Relaxed structures: InAs

The amount of Te in strained InAs was varied, by putting it in place of one As atom in cells of 32, 16 and 8 atoms. In each cell the atoms and the lattice normal to the strained plane relaxed.

InAs (Cmc21), under +1.2% of biaxial strain in the (11-20) plane, relaxed in LDA (GPAW):
{"group": "Cmc2_1", "cell": {"a": 4.193, "b": 7.464, "c": 7.085}, "sites": [["As", "4a", 0, 0.3369, 0.1262], ["In", "4a", 0, 0.3331, 0.4983]]}

Te substituting for As in InAs (Cmc21), under +1.2% of biaxial strain in the (11-20) plane, 6.25% Te, relaxed in LDA (GPAW):
32
Lattice="-7.0846 7.4645 0 -7.0846 -7.4645 0 7.0846 0 8.5138" pbc="T T T"
In -10.615 -1.239 2.128
Te -6.194 -1.237 2.128
In -3.296 -1.245 2.128
As -9.786 1.256 2.128
As -2.641 1.278 2.128
In -0.001 1.25 2.128
In -7.175 1.457 2.128
As -6.187 6.237 2.128
In -3.541 -4.965 4.268
As -2.624 -2.516 4.293
In 0.016 -2.483 4.258
As -6.186 2.51 4.288
In -3.543 2.477 4.266
As 0.899 2.46 4.271
As -2.706 4.956 4.268
In -7.187 -2.608 4.433
As -2.668 -6.225 6.382
As -6.188 -1.221 6.394
In -3.54 -1.23 6.376
As 0.897 -1.221 6.376
In 3.544 -1.23 6.395
In -7.118 1.234 6.378
As -2.668 1.24 6.389
In -0.033 1.234 6.393
In -0.102 -2.608 8.337
As 0.899 -5.005 8.5
As -2.706 -2.508 8.503
As 4.46 -2.516 8.478
In -3.541 2.499 8.503
As 0.899 2.51 8.483
In 3.541 2.477 8.505
In 0.016 4.981 8.513

Te substituting for As in InAs (Cmc21), under +1.2% of biaxial strain in the (11-20) plane, 12.5% Te, relaxed in LDA (GPAW):
16
Lattice="7.0846 0 -4.2965 7.0846 0 4.2965 0 -7.4645 4.2965" pbc="T T T"
As 8.006 -1.208 -2.148
In 7.023 -2.6 -0.176
As 7.989 -5.008 0.039
As 4.419 -2.504 0.021
As 11.503 -2.504 -0.021
As 4.407 -6.181 2.148
In 7.027 -6.231 2.148
As 11.495 -6.196 2.148
Te 7.965 -1.251 2.148
In 3.571 -1.217 2.148
In 10.824 -1.233 2.148
In 3.535 -4.975 4.303
As 7.989 -5.008 4.258
In 10.62 -4.975 4.29
In 7.023 -2.6 4.473
In 7.015 -6.023 6.445

Te substituting for As in InAs (Cmc21), under +1.2% of biaxial strain in the (11-20) plane, 25% Te, relaxed in LDA (GPAW):
8
Lattice="0 0 -4.4134 0 3.7322 -2.2067 14.1693 0 0" pbc="T T T"
As 0.823 2.443 -4.413
In 3.43 2.49 -4.413
Te 8.088 2.506 -4.413
In 10.984 2.457 -4.413
In 0.071 1.221 -2.207
As 11.613 1.243 -2.207
As 4.224 1.27 -2.207
In 6.804 1.298 -2.207
